Relaxed structures: WTiIr2O8

One point defect at a time was put into WTiIr2O8: O vacancy (next to 1 Ir, 1 Ti and 1 W); Ir vacancy; H interstitial. The perfect cell has 24 atoms. Its lattice was held, and the atoms relaxed.

WTiIr2O8 (Immm), relaxed in r2SCAN:
{"group": "Immm", "cell": {"a": 6.154, "b": 6.462, "c": 6.533}, "sites": [["Ir", "4e", 0.2482, 0.5, 0.5], ["O", "4g", 0, 0.2003, 0], ["O", "4h", 0, 0.2988, 0.5], ["O", "8m", 0.2407, 0.5, 0.192], ["Ti", "2c", 0, 0, 0.5], ["W", "2d", 0, 0.5, 0]]}

A neutral O vacancy (next to 1 Ir, 1 Ti and 1 W) in WTiIr2O8 (Immm), 24-atom cell, relaxed in r2SCAN:
23
Lattice="6.1537 0 0 0 0 -6.4616 0 6.533 0" pbc="T T T"
O 3.104 6.506 -5.17
O 0.019 0.205 -5.116
O 2.935 2.989 -4.525
O 6.081 3.254 -4.521
W 0.313 0.521 -3.231
O 4.637 1.186 -3.231
Ir 1.37 2.739 -3.231
Ir 4.536 3.183 -3.231
O 4.621 5.145 -3.231
O 1.526 5.697 -3.231
Ti 3.346 6.319 -3.231
O 2.935 2.989 -1.937
O 6.081 3.254 -1.94
O 0.019 0.205 -1.345
O 3.104 6.506 -1.292
Ir 4.627 0.024 0
Ir 1.578 0.059 0
O 4.58 2.02 0
O 1.485 2.084 0
W 3.13 3.199 0
Ti 0.096 3.393 0
O 4.463 4.547 0
O 1.615 4.57 0

A neutral O vacancy (next to 1 Ir, 1 Ti and 1 W) in WTiIr2O8 (Immm), 24-atom cell, relaxed in PBEsol:
23
Lattice="6.116 0 0 0 0 -6.4538 0 6.5193 0" pbc="T T T"
O 3.084 6.483 -5.174
O 0.017 0.205 -5.127
O 2.923 3.015 -4.503
O 6.052 3.22 -4.506
W 0.307 0.51 -3.227
O 4.59 1.205 -3.227
Ir 1.375 2.721 -3.227
Ir 4.515 3.184 -3.227
O 4.604 5.135 -3.227
O 1.524 5.667 -3.227
Ti 3.317 6.311 -3.227
O 2.923 3.015 -1.951
O 6.052 3.22 -1.948
O 0.017 0.205 -1.327
O 3.084 6.483 -1.279
Ir 4.602 0.037 0
Ir 1.563 0.055 0
O 4.533 2.013 0
O 1.498 2.051 0
W 3.088 3.241 0
Ti 0.071 3.338 0
O 1.582 4.571 0
O 4.478 4.56 0

A neutral Ir vacancy in WTiIr2O8 (Immm), 24-atom cell, relaxed in r2SCAN:
23
Lattice="6.1537 0 0 0 0 -6.4616 0 6.533 0" pbc="T T T"
O 0.236 0 -5.069
O 2.865 0 -5.063
O 0.013 3.267 -4.513
O 3.074 3.267 -4.501
Ti 3.072 0 -3.231
W 6.135 0 -3.231
O 1.496 1.314 -3.231
O 4.694 1.266 -3.231
Ir 1.527 3.267 -3.231
Ir 4.63 3.267 -3.231
O 1.496 5.219 -3.231
O 4.694 5.267 -3.231
O 3.074 3.267 -1.961
O 0.013 3.267 -1.949
O 0.236 0 -1.393
O 2.865 0 -1.399
Ir 1.59 0 0
O 1.615 2.009 0
O 4.539 2.05 0
W 3.103 3.267 0
Ti 5.964 3.267 0
O 1.615 4.524 0
O 4.539 4.483 0

A neutral Ir vacancy in WTiIr2O8 (Immm), 24-atom cell, relaxed in PBEsol:
23
Lattice="6.116 0 0 0 0 -6.4538 0 6.5193 0" pbc="T T T"
O 0.23 0 -5.071
O 2.845 0 -5.058
O 0.018 3.26 -4.502
O 3.064 3.26 -4.489
Ti 3.064 0 -3.227
W 6.108 0 -3.227
O 1.49 1.321 -3.227
O 4.659 1.276 -3.227
Ir 1.526 3.26 -3.227
Ir 4.605 3.26 -3.227
O 1.49 5.198 -3.227
O 4.659 5.243 -3.227
O 0.018 3.26 -1.951
O 3.064 3.26 -1.965
O 0.23 0 -1.383
O 2.845 0 -1.396
Ir 1.572 0 0
O 1.605 1.993 0
O 4.513 2.039 0
W 3.069 3.26 0
Ti 5.908 3.26 0
O 1.605 4.527 0
O 4.513 4.48 0

A neutral H interstitial in WTiIr2O8 (Immm), 24-atom cell, relaxed in r2SCAN:
25
Lattice="6.1537 0 0 0 0 -6.4616 0 6.533 0" pbc="T T T"
Ir 1.585 0.027 -6.449
Ir 4.631 0.027 -6.449
O 1.58 4.543 -6.42
O 4.636 4.543 -6.42
O 3.109 0.045 -5.147
O 0.032 0.115 -5.138
H 0.03 1.98 -4.725
O 0.03 2.954 -4.566
O 3.107 3.21 -4.541
O 1.496 5.222 -3.271
O 4.717 5.222 -3.271
Ti 3.104 0.004 -3.218
O 1.538 1.198 -3.178
O 4.675 1.197 -3.178
Ir 1.584 3.211 -3.235
Ir 4.63 3.211 -3.235
W 0.028 6.447 -3.185
O 0.03 3.26 -1.988
O 3.107 3.353 -1.942
O 0.032 6.503 -1.281
O 3.109 6.489 -1.297
Ti 0.032 3.424 -0.179
O 1.623 2.04 -0.046
O 4.592 2.04 -0.047
W 3.109 3.238 0

A neutral H interstitial in WTiIr2O8 (Immm), 24-atom cell, relaxed in PBEsol:
25
Lattice="6.116 0 0 0 0 -6.4538 0 6.5193 0" pbc="T T T"
Ir 1.574 0.034 -6.442
Ir 4.604 0.034 -6.442
O 1.567 4.556 -6.409
O 4.61 4.556 -6.409
O 3.089 0.05 -5.157
O 0.031 0.125 -5.146
H 0.03 1.939 -4.708
O 0.03 2.935 -4.551
O 3.088 3.203 -4.528
O 1.495 5.197 -3.269
O 4.681 5.197 -3.269
O 1.535 1.209 -3.176
O 4.64 1.209 -3.176
Ir 1.575 3.203 -3.235
Ir 4.601 3.203 -3.235
W 0.029 6.449 -3.18
Ti 3.086 6.493 -3.213
O 0.03 3.249 -1.999
O 3.088 3.348 -1.948
O 0.031 6.5 -1.263
O 3.089 6.479 -1.283
Ti 0.031 3.373 -0.178
O 1.604 2.029 -0.044
O 4.573 2.029 -0.044
W 3.089 3.265 -0.004
